Tetragonal Zr4Ta4Si3Ge from first principles

This crystal was modelled from ZrTaGe (P4/nmm) by replacing 75% of the Ge by Si in an ordered pattern.

How was it computed?
r2SCAN: meta-GGA DFT (our DFT code), gave the structure
PBEsol: plane-wave DFT (our DFT code), relaxed for itself
PET-OMat-S: machine-learned potential, relaxed for itself

Computing times, on virtual CPUs of a shared AMD EPYC server
Method | k-points | One run
r2SCAN (our DFT code) | 6×6×6 | 90 s on 1 CPU
PBEsol (our DFT code) | 6×6×6 | 47 s on 1 CPU
r2SCAN+rVV10 (VASP) | 6×6×6 | not given
PET-OMat-S | n/a | under 1 s on 1 CPU
One run is the wall time to compute the 12-atom cell from scratch, at fixed geometry with those k-points, plus any analysis of its bands, orbitals and charges, which differs between methods.

The density of states is a broadened average over interpolated bands, and can be 20% or more from the value at the Fermi level itself.

Where are the atoms?
data_Zr4Ta4Si3Ge
_symmetry_space_group_name_H-M 'I4mm'
_symmetry_Int_Tables_number 107
_cell_length_a 5.423
_cell_length_b 5.423
_cell_length_c 14.922
_cell_angle_alpha 90
_cell_angle_beta 90
_cell_angle_gamma 90
loop_
_atom_site_label
_atom_site_fract_x
_atom_site_fract_y
_atom_site_fract_z
Si1 0 0.5 0.1205
Ge1 0 0 0.3811
Si2 0 0 0.879
Zr1 0 0.5 0.4314
Zr2 0 0 0.5707
Zr3 0 0 0.0691
Ta1 0.2508 0.2508 0.2491

What does the calculation predict?
Formation energy (eV/atom): r2SCAN gives −0.745, PBEsol gives −0.737, PET-OMat-S gives −0.676
Volume per atom (Å³): r2SCAN gives 18.29, PBEsol gives 17.89, PET-OMat-S gives 18.44
Bulk modulus (GPa): PBEsol gives 167
Density of states within 0.4 eV of E_F (states/eV per atom): r2SCAN gives 0.43, PBEsol gives 0.48

It has no band gap in r2SCAN, and the states at the Fermi level are mainly Ta d and Zr d.

What is known of its stability?
At 0 K, r2SCAN finds no imaginary vibration at the zone centre, though PET-OMat-S finds almost no stiffness against one strain.